Crystal record: LaScPSe (R3m)

This crystal was modelled from YScPSe (R3m) by replacing Y by La.

Method
Our DFT code relaxed the cell in r2SCAN, with our DFT code's soft PAW datasets, plane waves to 500 eV, Gaussian smearing of 0.1 eV. A copy was also relaxed with the hybrid HSE06 (our DFT code).

Computing times, on virtual CPUs of a shared AMD EPYC server
Method | k-points | One run
r2SCAN (our DFT code) | 12×12×12 | 76 s on 1 CPU
LAK (VASP) | 12×12×12 | not given
HSE06 (our DFT code) | 10×10×10 | 52 s on 8 CPUs
One run is the wall time to compute the 4-atom cell from scratch, at fixed geometry with those k-points, plus any analysis of its bands, orbitals and charges, which differs between methods.

The formation energy's elemental references include orthorhombic P. The plasma energy is the unscreened one, from the bands' slopes on the Fermi surface, which was sampled on a fine grid of its own, and not on the k-mesh. It is not the plasmon's energy, which is shifted by transitions between bands. Among metals that have been measured, Drude fits to optical data mostly come within 10% of such values for simple and noble metals. They are up to about 40% lower for transition metals and their compounds, and lower still for strongly correlated ones. The mean over directions is a root mean square, and can be far from the value in any one direction: here the values in the basal plane and along c differ by a factor of up to 1.7. The resistivity is only the part that phonons cause in a perfect, ordered crystal, by the Boltzmann equation with harmonic phonons and no thermal expansion. In tests, half of 74 compounds measured 1.1 to 2 times r2SCAN's value, or 1.2 to 2.1 times PBEsol's, in part from their defects. A quarter measured more, carbides often several times as much, and a few about a third less than was computed. The mean over directions is the inverse of the mean conductivity, and is near a polycrystal's value. HSE06 tends to make a metal's bands too wide and its moments too large, so a GGA is often nearer to measurement.

Structure
The crystal is trigonal (R3m). Its primitive cell in POSCAR format:
LaScPSe
1.0
-3.9631 0 0
1.9816 -3.4322 0
1.9816 1.1441 6.9896
P Sc Se La
1 1 1 1
Direct
0.8385 0.4193 0.2578
0.6324 0.8162 0.4486
0.4615 0.2307 0.6922
0.999 0.9995 0.9985

Properties
Property | r2SCAN | HSE06
Formation energy (eV/atom) | −1.892 | −1.867
Volume per atom (Å³) | 23.77 | 23.52
Resistivity from phonons at 300 K (mean over directions), in μΩ cm | 60.4 | n/a
Drude plasma energy (mean over directions), in eV | 3.02 | n/a

It has no band gap in r2SCAN, and the states at the Fermi level are mainly La d and Sc d. It has none in HSE06 either.

Stability
At 0 K, r2SCAN finds no imaginary vibration in a supercell of 256 atoms.